Relaxed structures: MgLa2GeO6

In MgLa2GeO6, every Ge atom was replaced by Si, Ti or Hf. Each began in the structure of MgLa2GeO6, and the atoms and the lattice relaxed within its symmetry.

MgLa2GeO6 (R-3), relaxed in HSE06 (VASP):
{"group": "R-3", "cell": {"a": 5.515, "c": 13.292}, "sites": [["Ge", "3b", 0, 0, 0.5], ["La", "6c", 0, 0, 0.2508], ["Mg", "3a", 0, 0, 0], ["O", "18f", 0.0156, 0.4464, 0.2477]]}

MgLa2GeO6 (R-3), relaxed in LDA (Quantum ESPRESSO):
{"group": "R-3", "cell": {"a": 5.459, "c": 13.136}, "sites": [["Ge", "3b", 0, 0, 0.5], ["La", "6c", 0, 0, 0.2505], ["Mg", "3a", 0, 0, 0], ["O", "18f", 0.0133, 0.4482, 0.2481]]}

MgLa2GeO6 (R-3), relaxed in TM (VASP):
{"group": "R-3", "cell": {"a": 5.518, "c": 13.33}, "sites": [["Ge", "3b", 0, 0, 0.5], ["La", "6c", 0, 0, 0.2504], ["Mg", "3a", 0, 0, 0], ["O", "18f", 0.0127, 0.45, 0.248]]}

MgLa2SiO6 (R-3), relaxed in HSE06 (VASP):
{"group": "R-3", "cell": {"a": 5.39, "c": 13.092}, "sites": [["La", "6c", 0, 0, 0.2504], ["Mg", "3a", 0, 0, 0], ["O", "18f", 0.0225, 0.4697, 0.2453], ["Si", "3b", 0, 0, 0.5]]}

MgLa2SiO6 (R-3), relaxed in TM (VASP):
{"group": "R-3", "cell": {"a": 5.39, "c": 13.136}, "sites": [["La", "6c", 0, 0, 0.2502], ["Mg", "3a", 0, 0, 0], ["O", "18f", 0.0204, 0.4778, 0.2454], ["Si", "3b", 0, 0, 0.5]]}

MgLa2TiO6 (R-3), relaxed in HSE06 (VASP):
{"group": "R-3", "cell": {"a": 5.578, "c": 13.419}, "sites": [["La", "6c", 0, 0, 0.2501], ["Mg", "3a", 0, 0, 0], ["O", "18f", 0.011, 0.4336, 0.2486], ["Ti", "3b", 0, 0, 0.5]]}

MgLa2TiO6 (R-3), relaxed in TM (VASP):
{"group": "R-3", "cell": {"a": 5.589, "c": 13.447}, "sites": [["La", "6c", 0, 0, 0.2499], ["Mg", "3a", 0, 0, 0], ["O", "18f", 0.0082, 0.435, 0.2491], ["Ti", "3b", 0, 0, 0.5]]}

MgLa2HfO6 (R-3), unstable to distortion according to a learned potential, relaxed in HSE06 (VASP):
{"group": "R-3", "cell": {"a": 5.714, "c": 13.744}, "sites": [["Hf", "3b", 0, 0, 0.5], ["La", "6c", 0, 0, 0.2481], ["Mg", "3a", 0, 0, 0], ["O", "18f", 0.002, 0.4141, 0.2496]]}

MgLa2HfO6 (R-3), unstable to distortion according to a learned potential, relaxed in LDA (Quantum ESPRESSO):
{"group": "R-3", "cell": {"a": 5.666, "c": 13.515}, "sites": [["Hf", "3b", 0, 0, 0.5], ["La", "6c", 0, 0, 0.2473], ["Mg", "3a", 0, 0, 0], ["O", "18f", 0.0008, 0.5861, 0.7501]]}

MgLa2HfO6 (R-3), unstable to distortion according to a learned potential, relaxed in TM (VASP):
{"group": "R-3", "cell": {"a": 5.715, "c": 13.725}, "sites": [["Hf", "3b", 0, 0, 0.5], ["La", "6c", 0, 0, 0.2481], ["Mg", "3a", 0, 0, 0], ["O", "18f", 0.0001, 0.5835, 0.75]]}

MgLa2HfO6 (R-3), held on the lattice of MgLa2GeO6, relaxed in HSE06 (VASP):
{"group": "R-3", "cell": {"a": 5.514, "c": 13.291}, "sites": [["Hf", "3b", 0, 0, 0.5], ["La", "6c", 0, 0, 0.2483], ["Mg", "3a", 0, 0, 0], ["O", "18f", 0.0034, 0.5815, 0.7494]]}

MgLa2HfO6 (R-3), held on the lattice of MgLa2GeO6, relaxed in PBEsol (VASP):
{"group": "R-3", "cell": {"a": 5.51, "c": 13.255}, "sites": [["Hf", "3b", 0, 0, 0.5], ["La", "6c", 0, 0, 0.2482], ["Mg", "3a", 0, 0, 0], ["O", "18f", 0.004, 0.5828, 0.7493]]}

MgLa2HfO6 (R-3), held on the lattice of MgLa2GeO6, relaxed in TM (VASP):
{"group": "R-3", "cell": {"a": 5.518, "c": 13.33}, "sites": [["Hf", "3b", 0, 0, 0.5], ["La", "6c", 0, 0, 0.2486], ["Mg", "3a", 0, 0, 0], ["O", "18f", 0.0048, 0.5795, 0.7491]]}
